Relaxed structures: VAg3

In VAg3, every V atom was replaced by Nb, Hf, Ta or W. Each began in the structure of VAg3, and the atoms and the lattice relaxed within its symmetry.

NbAg3 (Pm-3m), relaxed in r2SCAN (VASP):
{"group": "Pm-3m", "cell": {"a": 4.149}, "sites": [["Ag", "3c", 0, 0.5, 0.5], ["Nb", "1a", 0, 0, 0]]}

NbAg3 (Pm-3m), relaxed in PBEsol (GPAW):
{"group": "Pm-3m", "cell": {"a": 4.103}, "sites": [["Ag", "3c", 0, 0.5, 0.5], ["Nb", "1a", 0, 0, 0]]}

HfAg3 (Pm-3m), relaxed in r2SCAN (VASP):
{"group": "Pm-3m", "cell": {"a": 4.2}, "sites": [["Ag", "3c", 0, 0.5, 0.5], ["Hf", "1a", 0, 0, 0]]}

HfAg3 (Pm-3m), relaxed in PBEsol (GPAW):
{"group": "Pm-3m", "cell": {"a": 4.164}, "sites": [["Ag", "3c", 0, 0.5, 0.5], ["Hf", "1a", 0, 0, 0]]}

WAg3 (Pm-3m), relaxed in PBEsol (GPAW):
{"group": "Pm-3m", "cell": {"a": 4.042}, "sites": [["Ag", "3c", 0, 0.5, 0.5], ["W", "1a", 0, 0, 0]]}

HfAg3 (Pm-3m), held on the lattice of VAg3, relaxed in r2SCAN (VASP):
{"group": "Pm-3m", "cell": {"a": 4.107}, "sites": [["Ag", "3c", 0, 0.5, 0.5], ["Hf", "1a", 0, 0, 0]]}

HfAg3 (Pm-3m), held on the lattice of VAg3, relaxed in PBEsol (GPAW):
{"group": "Pm-3m", "cell": {"a": 4.045}, "sites": [["Ag", "3c", 0, 0.5, 0.5], ["Hf", "1a", 0, 0, 0]]}
